Relaxed structures: HfGeO4

The amount of N in HfGeO4 was varied, by putting it in place of one O atom (next to 1 Ge and 2 Hf) in cells of 48, 24 and 12 atoms. In each cell the atoms and the lattice relaxed.

N substituting for O (next to 1 Ge and 2 Hf) in HfGeO4 (Cmmm), 3.12% N, spin-polarized, relaxed in PBE (VASP):
{"group": "Fmm2", "cell": {"a": 12.327, "b": 13.401, "c": 13.14}, "sites": [["Ge", "4a", 0, 0, 0.1237], ["Ge", "4a", 0, 0, 0.6256], ["Ge", "8b", 0.25, 0.25, 0.3758], ["Ge", "8c", 0, 0.2497, 0.8755], ["Ge", "8d", 0.2496, 0, 0.6235], ["Hf", "8d", 0.1251, 0, 0.8748], ["Hf", "8d", 0.1261, 0, 0.3713], ["Hf", "16e", 0.1251, 0.2499, 0.6255], ["N", "4a", 0, 0, 0.4821], ["O", "4a", 0, 0, 0.2693], ["O", "4a", 0, 0, 0.7702], ["O", "4a", 0, 0, 0.9783], ["O", "8b", 0.25, 0.25, 0.0212], ["O", "8b", 0.25, 0.25, 0.2302], ["O", "8c", 0, 0.2498, 0.5216], ["O", "8c", 0, 0.2498, 0.7294], ["O", "8d", 0.2475, 0, 0.7696], ["O", "8d", 0.2499, 0, 0.9777], ["O", "16e", 0.1239, 0.1571, 0.3754], ["O", "16e", 0.1249, 0.1578, 0.8756], ["O", "16e", 0.125, 0.0924, 0.1246], ["O", "16e", 0.1271, 0.0934, 0.6262]]}

N substituting for O (next to 1 Ge and 2 Hf) in HfGeO4 (Cmmm), 6.25% N, spin-polarized, relaxed in PBE (VASP):
{"group": "Imm2", "cell": {"a": 6.7, "b": 12.365, "c": 6.573}, "sites": [["Ge", "2a", 0, 0, 0.0009], ["Ge", "2b", 0, 0.5, 0.9998], ["Ge", "4d", 0, 0.2503, 0.9987], ["Hf", "4d", 0, 0.1247, 0.5024], ["Hf", "4d", 0, 0.3734, 0.4918], ["N", "2b", 0, 0.5, 0.713], ["O", "2a", 0, 0, 0.2929], ["O", "2a", 0, 0, 0.7086], ["O", "2b", 0, 0.5, 0.2886], ["O", "4d", 0, 0.2461, 0.2897], ["O", "4d", 0, 0.2508, 0.7076], ["O", "8e", 0.1858, 0.1234, 0.9984], ["O", "8e", 0.1861, 0.3724, 0.0056]]}

N substituting for O (next to 1 Ge and 2 Hf) in HfGeO4 (Cmmm), 12.5% N, spin-polarized, relaxed in PBE (VASP):
12
Lattice="3.3497 -3.2934 3.1085 3.3497 3.2934 3.1085 -3.3497 3.2934 3.1085" pbc="T T T"
O 1.253 0.024 3.063
Hf 3.35 -0.036 3.121
Hf 0 3.258 3.096
O -2.097 3.318 3.154
O 2.097 3.318 3.154
O 3.35 -1.388 4.663
Ge 0 0.017 4.663
O 3.35 1.343 4.663
O 0 1.897 4.663
Ge 3.35 3.266 4.663
N 0 4.72 4.663
O 2.097 3.318 6.172
